Orthorhombic LaYMnRh2 from first principles

LaYMnRh2 was built from Y2MnRh2 (Immm) by making a 1 + 1 superlattice of Y and La (100) planes (on the ordered crystal's own axes).

The geometry is from r2SCAN (VASP, 500 eV cutoff) under symmetry constraints. Values from PBEsol (VASP) and the machine-learned potential PET-OMat-S follow a separate relaxation.

Computing times, on virtual CPUs of a shared Intel Xeon server
Method | k-points | One run
r2SCAN (VASP) | 7×5×4 | not given
r2SCAN (GPAW) | 7×5×4 | 18 min on 8 CPUs
PBEsol (VASP) | 7×5×4 | not given
MS2 (VASP) | 7×5×4 | not given
PET-OMat-S | n/a | under 1 s on 1 CPU
PBEsol+DMFT (w2dynamics) | 8×6×4 | not given
One run is the wall time to compute the 10-atom cell from scratch, at fixed geometry with those k-points, plus any analysis of its bands, orbitals and charges, which differs between methods. DMFT's k-points and times are for primitive cells, which can have fewer atoms, and one run covers its bands and all the iterations of its loop.

r2SCAN tends to overstate a metal's moments. The formation energy's elemental references include antiferromagnetic fcc Mn. The spins were started parallel, and another order may lie lower.

The crystal is orthorhombic (Pmmm). Its primitive cell in JSON:
{"lattice_angstrom": [[0.0, 0.0, 4.1985], [5.963, 0.0, 0.0], [0.0, 8.5342, 0.0]], "species": ["Mn", "Mn", "La", "La", "Y", "Y", "Rh", "Rh", "Rh", "Rh"], "fractional": [[0.0, 0.5, 0.5], [0.5, 0.0, 0.0], [0.0, 0.0, 0.7023], [0.0, 0.0, 0.2977], [0.5, 0.5, 0.1986], [0.5, 0.5, 0.8014], [0.0, 0.7356, 0.0], [0.5, 0.2461, 0.5], [0.0, 0.2644, 0.0], [0.5, 0.7539, 0.5]]}

At 0 K, PET-OMat-S finds no imaginary vibration in a supercell of 40 atoms.

Formation energy (eV/atom): r2SCAN gives −0.667, PBEsol gives −0.467, PET-OMat-S gives −0.533
Spin moment per atom (μB): r2SCAN gives 0.84, PBEsol gives 0.71
Volume per atom (Å³): r2SCAN gives 21.37, PBEsol gives 20.20, PET-OMat-S gives 21.24
Bulk modulus (GPa): PET-OMat-S gives 82

It has no band gap in r2SCAN. Dynamical mean-field theory (PBEsol+DMFT in w2dynamics; U = 6 eV and J = 0.76 eV on Mn d; U = 4.5 eV and J = 0.67 eV on Rh d; no 4f states) describes the paramagnet at 600 K. Such results depend on U and J. The paramagnet is a bad metal, in which d electrons of Mn scatter too strongly to form quasiparticles, so it has no mass enhancement. It has unscreened d moments of up to 3.9 μB.